Relaxed structures: KAs4O6Br

One point defect at a time was put into KAs4O6Br: O vacancy; K interstitial; Cu interstitial. The perfect cell has 36 atoms. Its lattice was held, and the atoms relaxed.

A neutral O vacancy in KAs4O6Br (P6/mmm), 36-atom cell, relaxed in r2SCAN:
{"group": "Cmm2", "cell": {"a": 9.123, "b": 15.801, "c": 9.031}, "sites": [["As", "4d", 0.1515, 0, 0.701], ["As", "4d", 0.165, 0, 0.2873], ["As", "8f", 0.1671, 0.3339, 0.293], ["As", "8f", 0.1704, 0.3362, 0.7121], ["Br", "2b", 0, 0.5, 0.4813], ["Br", "4e", 0, 0.1654, 0.5073], ["K", "2b", 0, 0.5, 0.0049], ["K", "4e", 0, 0.1754, 0.0011], ["O", "2a", 0, 0, 0.1753], ["O", "4c", 0.25, 0.25, 0.1856], ["O", "4c", 0.25, 0.25, 0.8179], ["O", "4e", 0, 0.3325, 0.1858], ["O", "4e", 0, 0.3415, 0.8195], ["O", "8f", 0.2305, 0.0842, 0.8164], ["O", "8f", 0.2496, 0.4163, 0.1822]]}

A neutral K interstitial in KAs4O6Br (P6/mmm), 36-atom cell, relaxed in r2SCAN:
37
Lattice="0 0 9.0308 0 9.1229 0 -7.9007 -4.5615 0" pbc="T T T"
K -5.302 1.302 0.152
O -7.824 0.118 1.652
O -2.762 0.118 1.653
O -1.33 2.387 1.681
O -5.292 4.66 1.677
O -1.366 6.943 1.681
O -6.636 -2.267 1.769
O -3.963 -2.26 1.766
O -6.684 2.535 1.823
O -3.913 2.529 1.821
As -2.672 -1.395 2.664
As -2.631 1.627 2.686
As -0.022 3.167 2.665
As -0.062 6.188 2.687
As -5.297 -3.024 2.769
As -5.297 3.247 2.844
Br -5.302 -0.055 4.462
Br -2.619 4.505 4.463
Br -0.086 9.063 4.47
As -5.308 5.752 6.088
As -5.309 2.906 6.178
As -2.686 1.274 6.279
As -0.075 2.813 6.253
As -0.029 5.836 6.278
As -2.642 7.375 6.251
O -6.698 -2.657 7.114
O -3.916 6.461 7.112
O -6.644 2.141 7.181
O -3.97 2.145 7.179
O -7.839 -0.24 7.288
O -2.783 -0.24 7.288
O -1.377 2.055 7.26
O -5.312 4.344 7.268
O -1.338 6.62 7.258
K -5.304 -1.451 8.79
K -0.116 -0.067 8.979
K -2.59 4.495 8.983

A neutral Cu interstitial in KAs4O6Br (P6/mmm), 36-atom cell, relaxed in r2SCAN:
37
Lattice="0 0 9.0308 0 9.1229 0 -7.9007 -4.5615 0" pbc="T T T"
K -5.27 0.032 0.003
K -0.028 -0.014 0.006
K -2.674 4.523 0.004
O -6.684 -2.422 1.566
O -4.008 2.214 1.635
O -1.379 2.277 1.572
O -5.267 4.522 1.573
O -4.045 -2.213 1.662
O -7.824 -0.032 1.661
O -2.618 -0.035 1.666
O -6.65 2.293 1.667
O -1.394 6.742 1.685
As -5.338 -3.07 2.584
As -2.679 -1.545 2.644
As -2.647 1.517 2.599
As -5.292 3.044 2.6
As -0.019 2.982 2.583
As -0.028 6.046 2.644
Cu -6.277 -1.707 4.515
Br -0.061 9.049 4.532
Br -5.088 0.346 4.567
Br -2.647 4.565 4.556
As -2.655 -1.513 6.408
As -2.63 1.547 6.424
As -5.275 3.075 6.426
As -0.011 6.085 6.406
As -5.31 -3.032 6.477
As -7.899 -1.537 6.472
O -4.006 -2.202 7.401
O -7.833 0.007 7.395
O -2.617 0.006 7.375
O -6.616 2.315 7.374
O -3.973 2.274 7.393
O -1.357 6.805 7.374
O -6.642 -2.347 7.489
O -1.346 2.298 7.45
O -5.266 4.561 7.454
